Orthorhombic Pb2HfSnO6 from first principles

Pb2HfSnO6 was derived from Pb2ZrTiO6 (Amm2; itself made from PbTiO3 by substitution) by replacing Zr by Hf, then replacing Ti by Sn.

PBE: plane-wave DFT (VASP), gave the structure
MACE-MPA-0: machine-learned potential, relaxed for itself

Computing times, on virtual CPUs of a shared server
Method | k-points | One run
PBE (VASP) | 7×5×5 | not given
TASK (GPAW) | 7×5×5 | 6.5 min on 6 CPUs
B3LYP (VASP) | 4×3×3 | not given
MACE-MPA-0 | n/a | under 1 s on 1 CPU
One run is the wall time to compute the 10-atom cell from scratch, at fixed geometry with those k-points, plus any analysis of its bands, orbitals and charges, which differs between methods.

data_Pb2HfSnO6
_symmetry_space_group_name_H-M 'Amm2'
_symmetry_Int_Tables_number 38
_cell_length_a 4.162
_cell_length_b 8.277
_cell_length_c 8.346
_cell_angle_alpha 90
_cell_angle_beta 90
_cell_angle_gamma 90
loop_
_atom_site_label
_atom_site_fract_x
_atom_site_fract_y
_atom_site_fract_z
O1 0 0 0.008
O2 0.5 0.2499 0.0004
O3 0.5 0 0.7346
O4 0 0 0.498
O5 0.5 0 0.2344
Sn1 0.5 0 0.9774
Hf1 0.5 0 0.4747
Pb1 0 0.2511 0.191

Hf has 6 O at 2.01 to 2.17 Å; Sn has 6 O at 2.03 to 2.14 Å; Pb has 4 O at 2.58 to 2.62 Å.

Formation energy (eV/atom): PBE gives −1.989, MACE-MPA-0 gives −2.131

At 0 K, PBE finds it unstable, with imaginary vibration at the zone centre (down to 83i cm⁻¹).